Trigonal TaReAl10 from first principles

This crystal was built from TaMnAl10 (P312; itself made from WAl5 by substitution) by replacing Mn by Re.

Method
GPAW relaxed the cell in PBEsol, with GPAW's PBE PAW data sets, plane waves to 550 eV, Gaussian smearing of 0.1 eV. A copy was also relaxed with the machine-learned potential PET-OMat-S.

Computing times, on virtual CPUs of a shared server
Method | k-points | One run
PBEsol (GPAW) | 8×8×4 | 1.9 min on 4 CPUs
SCAN (VASP) | 8×8×4 | not given
PET-OMat-S | n/a | under 1 s on 1 CPU
One run is the wall time to compute the 12-atom cell from scratch, at fixed geometry with those k-points, plus any analysis of its bands, orbitals and charges, which differs between methods.

The density of states is a broadened average over interpolated bands, and can be 20% or more from the value at the Fermi level itself.

Structure
{"space_group": "P312 (No. 149)", "abc_angstrom": [4.901, 4.901, 8.846], "angles": [90, 90, 120], "sites": [["Al", "1b", 0, 0, 0.5], ["Al", "1a", 0, 0, 0], ["Al", "1d", 0.3333, 0.6667, 0.5], ["Al", "1e", 0.6667, 0.3333, 0], ["Al", "6l", 0.0067, 0.341, 0.2475], ["Re", "1c", 0.3333, 0.6667, 0], ["Ta", "1f", 0.6667, 0.3333, 0.5]]}

Stability
At 0 K, PET-OMat-S finds no imaginary vibration in a supercell of 48 atoms.

Properties
Property | PBEsol | PET-OMat-S
Formation energy (eV/atom) | −0.205 | −0.193
Volume per atom (Å³) | 15.34 | 15.58
Bulk modulus (GPa) | n/a | 119
Density of states within 0.4 eV of E_F (states/eV per atom) | 0.21 | n/a

It has no band gap in PBEsol, and the states at the Fermi level are mainly Re d, Al p and Ta d.